Crystal record: MgZrCoIn (F-43m)

This crystal was modelled from MgZrIrIn (F-43m) by replacing Ir by Co.

Method
The geometry is from r2SCAN (our DFT code, 500 eV cutoff) under symmetry constraints. Values from the hybrid HSE06 (VASP) and PBEsol (Quantum ESPRESSO) follow a separate relaxation.

Computing times, on virtual CPUs of a shared AMD EPYC server
Method | k-points | One run
r2SCAN (our DFT code) | 8×8×8 | 18 s on 1 CPU
r2SCAN (VASP) | 8×8×8 | not given
PBEsol (Quantum ESPRESSO) | 8×8×8 | not given
r2SCAN+rVV10 (our DFT code) | 8×8×8 | 14 s on 1 CPU
mTASK (VASP) | 8×8×8 | not given
HSEsol (our DFT code) | 4×4×4 | 29 s on 1 CPU
HSE06 (VASP) | 4×4×4 | not given
RPA@r2SCAN (VASP) | n/a | not given
PBEsol+DMFT (w2dynamics) | 16×16×16 | not given
One run is the wall time to compute the 4-atom cell from scratch, at fixed geometry with those k-points, plus any analysis of its bands, orbitals and charges, which differs between methods. Semilocal runs correct the energies, forces and stresses of HSEsol (our DFT code) and HSE06 (VASP) for a coarse k-mesh, and a single run's time leaves them out. The RPA's time for a cell covers about twenty starts of its program, on the primitive cell and several k-meshes, which count as one run. DMFT's k-points and times are for primitive cells, which can have fewer atoms, and one run covers its bands and all the iterations of its loop.

The properties listed below are for a state with no moment on Co. The HSE06 k-mesh is coarse, which can put its gap about 0.1 eV off.

Structure
The crystal is cubic (F-43m). Its primitive cell in JSON:
{"lattice_angstrom": [[0.0, 3.2367, 3.2367], [3.2367, 0.0, 3.2367], [3.2367, 3.2367, 0.0]], "species": ["Mg", "Zr", "In", "Co"], "fractional": [[0.0, 0.0, 0.0], [0.75, 0.75, 0.75], [0.25, 0.25, 0.25], [0.5, 0.5, 0.5]]}

Stability
At 0 K, PBEsol finds no imaginary vibration at the zone centre, though the machine-learned potential SevenNet-0 finds it unstable, with imaginary vibration in a supercell of 32 atoms (down to 36i cm⁻¹). The RPA's numerical error is about 5 meV per atom in a crystal with a clear gap and 15 in one without, or at times three times that, so it doesn't resolve smaller differences. Its formation energies count from magnetic elements whose own energies can be 0.1 to 0.2 eV per atom off. In RPA@r2SCAN (VASP), at the r2SCAN geometry, this crystal's formation energy from the elements is −0.165 eV/atom.

Properties
Band gap (eV): r2SCAN gives 0.49, HSE06 gives 0.74, PBEsol gives 0.41
Formation energy (eV/atom): r2SCAN gives −0.125, HSE06 gives −0.021, PBEsol gives −0.161
Volume per atom (Å³): r2SCAN gives 16.95, HSE06 gives 16.77, PBEsol gives 16.59
Bulk modulus (GPa): r2SCAN gives 113, PBEsol gives 115
Harmonic-mean electron mass (m_e): r2SCAN gives 1.340, HSE06 gives 1.024, PBEsol gives 1.247
Harmonic-mean hole mass (m_e): r2SCAN gives 1.04, HSE06 gives 0.89, PBEsol gives 1.10

In r2SCAN the gap is indirect; the valence edge is mainly Co d; the conduction edge is mainly Co d. Dynamical mean-field theory (PBEsol+DMFT in w2dynamics; U = 7.3 eV and J = 0.88 eV on Co d) describes the paramagnet at 600 K. Such results depend on U and J, and a gap is typically 0.6 eV off. The paramagnet is an insulator, whose states are 52% Co d just below the gap and 47% just above. It has a gap of about 0.3 eV and no large unscreened d moment.